Relaxed structures: MgZn5O6

Biaxial strain was applied to MgZn5O6 in the (010) plane. Positive strain is tensile. The atoms and the rest of the lattice relaxed, so that the only stress is the imposed one.

MgZn5O6 (C222), -1.6% biaxial strain in the (010) plane, relaxed in r2SCAN (VASP):
{"group": "C222", "cell": {"a": 4.484, "b": 14.002, "c": 4.495}, "sites": [["Mg", "2d", 0, 0, 0.5], ["O", "4k", 0.25, 0.25, 0.75], ["O", "8l", 0.2482, 0.0826, 0.2518], ["Zn", "2b", 0, 0.5, 0], ["Zn", "4g", 0, 0.1665, 0], ["Zn", "4h", 0, 0.3336, 0.5]]}

MgZn5O6 (C222), -1.6% biaxial strain in the (010) plane, relaxed in PBEsol (VASP):
{"group": "C222", "cell": {"a": 4.486, "b": 14.004, "c": 4.486}, "sites": [["Mg", "2d", 0, 0, 0.5], ["O", "4k", 0.25, 0.25, 0.7498], ["O", "8l", 0.2489, 0.083, 0.251], ["Zn", "2b", 0, 0.5, 0], ["Zn", "4g", 0, 0.1667, 0], ["Zn", "4h", 0, 0.3335, 0.5]]}

MgZn5O6 (C222), -0.8% biaxial strain in the (010) plane, relaxed in r2SCAN (VASP):
{"group": "C222", "cell": {"a": 4.52, "b": 13.834, "c": 4.532}, "sites": [["Mg", "2a", 0, 0, 0], ["O", "4k", 0.25, 0.25, 0.25], ["O", "8l", 0.2482, 0.0827, 0.7518], ["Zn", "2c", 0, 0.5, 0.5], ["Zn", "4g", 0, 0.3334, 0], ["Zn", "4h", 0, 0.1666, 0.5]]}

MgZn5O6 (C222), -0.8% biaxial strain in the (010) plane, relaxed in PBEsol (VASP):
{"group": "C222", "cell": {"a": 4.522, "b": 13.842, "c": 4.523}, "sites": [["Mg", "2d", 0, 0, 0.5], ["O", "4k", 0.25, 0.25, 0.7497], ["O", "8l", 0.2489, 0.083, 0.2509], ["Zn", "2b", 0, 0.5, 0], ["Zn", "4g", 0, 0.1667, 0], ["Zn", "4h", 0, 0.3335, 0.5]]}

MgZn5O6 (C222), +0.8% biaxial strain in the (010) plane, relaxed in r2SCAN (VASP):
{"group": "C222", "cell": {"a": 4.593, "b": 13.496, "c": 4.605}, "sites": [["Mg", "2d", 0, 0, 0.5], ["O", "4k", 0.25, 0.25, 0.75], ["O", "8l", 0.2482, 0.0826, 0.2517], ["Zn", "2b", 0, 0.5, 0], ["Zn", "4g", 0, 0.1664, 0], ["Zn", "4h", 0, 0.3337, 0.5]]}

MgZn5O6 (C222), +0.8% biaxial strain in the (010) plane, relaxed in PBEsol (VASP):
{"group": "C222", "cell": {"a": 4.595, "b": 13.506, "c": 4.596}, "sites": [["Mg", "2d", 0, 0, 0.5], ["O", "4k", 0.25, 0.25, 0.7497], ["O", "8l", 0.249, 0.083, 0.2509], ["Zn", "2b", 0, 0.5, 0], ["Zn", "4g", 0, 0.1667, 0], ["Zn", "4h", 0, 0.3335, 0.5]]}

MgZn5O6 (C222), +1.6% biaxial strain in the (010) plane, relaxed in r2SCAN (VASP):
{"group": "C222", "cell": {"a": 4.63, "b": 13.323, "c": 4.641}, "sites": [["Mg", "2d", 0, 0, 0.5], ["O", "4k", 0.25, 0.25, 0.7499], ["O", "8l", 0.2483, 0.0826, 0.2517], ["Zn", "2b", 0, 0.5, 0], ["Zn", "4g", 0, 0.1664, 0], ["Zn", "4h", 0, 0.3337, 0.5]]}

MgZn5O6 (C222), +1.6% biaxial strain in the (010) plane, relaxed in PBEsol (VASP):
{"group": "C222", "cell": {"a": 4.631, "b": 13.329, "c": 4.632}, "sites": [["Mg", "2d", 0, 0, 0.5], ["O", "4k", 0.25, 0.25, 0.7496], ["O", "8l", 0.249, 0.083, 0.2508], ["Zn", "2b", 0, 0.5, 0], ["Zn", "4g", 0, 0.1667, 0], ["Zn", "4h", 0, 0.3335, 0.5]]}

MgZn5O6 (C222), +1.6% biaxial strain in the (010) plane, other dimensions held, relaxed in r2SCAN (VASP):
{"group": "C222", "cell": {"a": 4.63, "b": 13.669, "c": 4.641}, "sites": [["Mg", "2d", 0, 0, 0.5], ["O", "4k", 0.25, 0.25, 0.7499], ["O", "8l", 0.2484, 0.0828, 0.2515], ["Zn", "2b", 0, 0.5, 0], ["Zn", "4g", 0, 0.1666, 0], ["Zn", "4h", 0, 0.3335, 0.5]]}

MgZn5O6 (C222), +1.6% biaxial strain in the (010) plane, other dimensions held, relaxed in PBEsol (VASP):
{"group": "P2", "cell": {"a": 4.631, "b": 4.632, "c": 7.22, "beta": 108.7}, "sites": [["Mg", "1a", 0, 0.5, 0], ["O", "1b", 0, 0.7496, 0.5], ["O", "1d", 0.5, 0.2504, 0.5], ["O", "2e", 0.1661, 0.2506, 0.8338], ["O", "2e", 0.3323, 0.7493, 0.1662], ["Zn", "1c", 0.5, 0, 0], ["Zn", "2e", 0.1668, 0, 0.3336], ["Zn", "2e", 0.3334, 0.5, 0.6668]]}
